Relaxed structures: Sc3FeC3

In Sc3FeC3, one Fe atom in 4 was replaced by Mo, Os or Pt. All runs used one cell of 28 atoms, in which the atoms and the lattice relaxed.

Sc3FeC3 (Cmcm), spin-polarized, relaxed in r2SCAN:
{"group": "Cmcm", "cell": {"a": 8.056, "b": 9.638, "c": 4.69}, "sites": [["C", "4c", 0, 0.1211, 0.25], ["C", "8g", 0.2075, 0.375, 0.25], ["Fe", "4c", 0, 0.306, 0.25], ["Sc", "4c", 0, 0.1082, 0.75], ["Sc", "8g", 0.2175, 0.3798, 0.75]]}

Sc3FeC3 (Cmcm), spin-polarized, relaxed in HSE06 (doubtful):
{"group": "Cmcm", "cell": {"a": 8.46, "b": 9.438, "c": 4.687}, "sites": [["C", "4c", 0, 0.1233, 0.25], ["C", "8g", 0.2177, 0.3721, 0.25], ["Fe", "4c", 0, 0.3225, 0.25], ["Sc", "4c", 0, 0.1078, 0.75], ["Sc", "8g", 0.2353, 0.3762, 0.75]]}

Mo substituting for Fe in Sc3FeC3 (Cmcm), 1 in 4, spin-polarized, relaxed in r2SCAN:
{"group": "Imm2", "cell": {"a": 8.225, "b": 9.415, "c": 9.672}, "sites": [["C", "2a", 0, 0, 0.8854], ["C", "2b", 0, 0.5, 0.8763], ["C", "4c", 0.2065, 0.5, 0.6259], ["C", "4c", 0.2213, 0, 0.6156], ["C", "4d", 0, 0.249, 0.1221], ["C", "8e", 0.2086, 0.251, 0.3734], ["Fe", "2b", 0, 0.5, 0.693], ["Fe", "4d", 0, 0.2491, 0.3087], ["Mo", "2a", 0, 0, 0.6865], ["Sc", "2a", 0, 0, 0.1137], ["Sc", "2b", 0, 0.5, 0.1083], ["Sc", "4c", 0.2172, 0.5, 0.385], ["Sc", "4c", 0.2226, 0, 0.3785], ["Sc", "4d", 0, 0.2501, 0.893], ["Sc", "8e", 0.2243, 0.252, 0.6214]]}

Mo substituting for Fe in Sc3FeC3 (Cmcm), 1 in 4, spin-polarized, relaxed in PBEsol:
{"group": "Imm2", "cell": {"a": 8.111, "b": 9.322, "c": 9.547}, "sites": [["C", "2a", 0, 0, 0.8854], ["C", "2b", 0, 0.5, 0.877], ["C", "4c", 0.2063, 0.5, 0.6264], ["C", "4c", 0.2248, 0, 0.6152], ["C", "4d", 0, 0.2483, 0.1242], ["C", "8e", 0.2089, 0.2519, 0.373], ["Fe", "2b", 0, 0.5, 0.6926], ["Fe", "4d", 0, 0.247, 0.3096], ["Mo", "2a", 0, 0, 0.6838], ["Sc", "2a", 0, 0, 0.1136], ["Sc", "2b", 0, 0.5, 0.108], ["Sc", "4c", 0.2169, 0.5, 0.3833], ["Sc", "4c", 0.2213, 0, 0.3783], ["Sc", "4d", 0, 0.2486, 0.8931], ["Sc", "8e", 0.2217, 0.2505, 0.6218]]}

Mo substituting for Fe in Sc3FeC3 (Cmcm), 1 in 4, spin-polarized, relaxed in HSE06 (doubtful):
{"group": "Imm2", "cell": {"a": 8.504, "b": 9.384, "c": 9.519}, "sites": [["C", "2a", 0, 0, 0.8794], ["C", "2b", 0, 0.5, 0.8747], ["C", "4c", 0.2193, 0, 0.6202], ["C", "4c", 0.2235, 0.5, 0.6263], ["C", "4d", 0, 0.2513, 0.1229], ["C", "8e", 0.217, 0.2503, 0.3715], ["Fe", "2b", 0, 0.5, 0.6717], ["Fe", "4d", 0, 0.2525, 0.3218], ["Mo", "2a", 0, 0, 0.6822], ["Sc", "2a", 0, 0, 0.1162], ["Sc", "2b", 0, 0.5, 0.1052], ["Sc", "4c", 0.2282, 0.5, 0.3858], ["Sc", "4c", 0.239, 0, 0.374], ["Sc", "4d", 0, 0.2523, 0.8927], ["Sc", "8e", 0.2358, 0.2519, 0.6242]]}

Os substituting for Fe in Sc3FeC3 (Cmcm), 1 in 4, spin-polarized, relaxed in r2SCAN:
{"group": "Imm2", "cell": {"a": 8.136, "b": 9.394, "c": 9.678}, "sites": [["C", "2a", 0, 0, 0.8859], ["C", "2b", 0, 0.5, 0.8767], ["C", "4c", 0.209, 0.5, 0.6258], ["C", "4c", 0.2166, 0, 0.6183], ["C", "4d", 0, 0.2501, 0.1221], ["C", "8e", 0.2079, 0.2502, 0.3742], ["Fe", "2b", 0, 0.5, 0.6924], ["Fe", "4d", 0, 0.2507, 0.307], ["Os", "2a", 0, 0, 0.6905], ["Sc", "2a", 0, 0, 0.1112], ["Sc", "2b", 0, 0.5, 0.1068], ["Sc", "4c", 0.2145, 0.5, 0.3855], ["Sc", "4c", 0.221, 0, 0.3766], ["Sc", "4d", 0, 0.2503, 0.8929], ["Sc", "8e", 0.2203, 0.2518, 0.6209]]}

Os substituting for Fe in Sc3FeC3 (Cmcm), 1 in 4, spin-polarized, relaxed in PBEsol (doubtful):
{"group": "Imm2", "cell": {"a": 8.055, "b": 9.293, "c": 9.564}, "sites": [["C", "2a", 0, 0, 0.887], ["C", "2b", 0, 0.5, 0.8771], ["C", "4c", 0.2081, 0.5, 0.6267], ["C", "4c", 0.2201, 0, 0.619], ["C", "4d", 0, 0.2495, 0.122], ["C", "8e", 0.2082, 0.2507, 0.3734], ["Fe", "2b", 0, 0.5, 0.6927], ["Fe", "4d", 0, 0.2492, 0.3073], ["Os", "2a", 0, 0, 0.6895], ["Sc", "2a", 0, 0, 0.1122], ["Sc", "2b", 0, 0.5, 0.107], ["Sc", "4c", 0.2147, 0.5, 0.3837], ["Sc", "4c", 0.2206, 0, 0.3768], ["Sc", "4d", 0, 0.2493, 0.8924], ["Sc", "8e", 0.22, 0.2508, 0.6213]]}

Os substituting for Fe in Sc3FeC3 (Cmcm), 1 in 4, spin-polarized, relaxed in HSE06 (doubtful):
{"group": "Imm2", "cell": {"a": 8.429, "b": 9.37, "c": 9.557}, "sites": [["C", "2a", 0, 0, 0.8848], ["C", "2b", 0, 0.5, 0.8769], ["C", "4c", 0.2088, 0, 0.6204], ["C", "4c", 0.226, 0.5, 0.6257], ["C", "4d", 0, 0.256, 0.1243], ["C", "8e", 0.218, 0.2496, 0.3726], ["Fe", "2b", 0, 0.5, 0.6712], ["Fe", "4d", 0, 0.2537, 0.3207], ["Os", "2a", 0, 0, 0.6865], ["Sc", "2a", 0, 0, 0.1122], ["Sc", "2b", 0, 0.5, 0.1031], ["Sc", "4c", 0.2268, 0.5, 0.3885], ["Sc", "4c", 0.2388, 0, 0.3699], ["Sc", "4d", 0, 0.2507, 0.8918], ["Sc", "8e", 0.2336, 0.2536, 0.6231]]}

Pt substituting for Fe in Sc3FeC3 (Cmcm), 1 in 4, spin-polarized, relaxed in r2SCAN:
{"group": "Imm2", "cell": {"a": 8.254, "b": 9.352, "c": 9.6}, "sites": [["C", "2a", 0, 0, 0.8894], ["C", "2b", 0, 0.5, 0.8778], ["C", "4c", 0.2024, 0.5, 0.6268], ["C", "4c", 0.2367, 0, 0.6256], ["C", "4d", 0, 0.2452, 0.1235], ["C", "8e", 0.2085, 0.2505, 0.3728], ["Fe", "2b", 0, 0.5, 0.6942], ["Fe", "4d", 0, 0.2461, 0.3091], ["Pt", "2a", 0, 0, 0.6777], ["Sc", "2a", 0, 0, 0.1085], ["Sc", "2b", 0, 0.5, 0.1083], ["Sc", "4c", 0.2226, 0, 0.3817], ["Sc", "4c", 0.2283, 0.5, 0.3746], ["Sc", "4d", 0, 0.2491, 0.8922], ["Sc", "8e", 0.2233, 0.2475, 0.6214]]}

Pt substituting for Fe in Sc3FeC3 (Cmcm), 1 in 4, spin-polarized, relaxed in PBEsol:
{"group": "Imm2", "cell": {"a": 8.147, "b": 9.256, "c": 9.508}, "sites": [["C", "2a", 0, 0, 0.8895], ["C", "2b", 0, 0.5, 0.8788], ["C", "4c", 0.2032, 0.5, 0.6271], ["C", "4c", 0.2352, 0, 0.6256], ["C", "4d", 0, 0.246, 0.1228], ["C", "8e", 0.2077, 0.2507, 0.3728], ["Fe", "2b", 0, 0.5, 0.6952], ["Fe", "4d", 0, 0.2464, 0.3082], ["Pt", "2a", 0, 0, 0.6798], ["Sc", "2a", 0, 0, 0.1099], ["Sc", "2b", 0, 0.5, 0.1093], ["Sc", "4c", 0.221, 0, 0.3803], ["Sc", "4c", 0.2245, 0.5, 0.3757], ["Sc", "4d", 0, 0.2487, 0.8917], ["Sc", "8e", 0.2228, 0.2482, 0.6208]]}

Pt substituting for Fe in Sc3FeC3 (Cmcm), 1 in 4, spin-polarized, relaxed in HSE06 (doubtful):
{"group": "Imm2", "cell": {"a": 8.456, "b": 9.356, "c": 9.463}, "sites": [["C", "2a", 0, 0, 0.8828], ["C", "2b", 0, 0.5, 0.8767], ["C", "4c", 0.2045, 0.5, 0.6276], ["C", "4c", 0.2393, 0, 0.6273], ["C", "4d", 0, 0.2446, 0.1248], ["C", "8e", 0.2182, 0.25, 0.3709], ["Fe", "2b", 0, 0.5, 0.6879], ["Fe", "4d", 0, 0.2452, 0.3214], ["Pt", "2a", 0, 0, 0.6657], ["Sc", "2a", 0, 0, 0.104], ["Sc", "2b", 0, 0.5, 0.1099], ["Sc", "4c", 0.2322, 0, 0.3801], ["Sc", "4c", 0.2366, 0.5, 0.3723], ["Sc", "4d", 0, 0.2503, 0.8939], ["Sc", "8e", 0.2343, 0.2481, 0.6237]]}
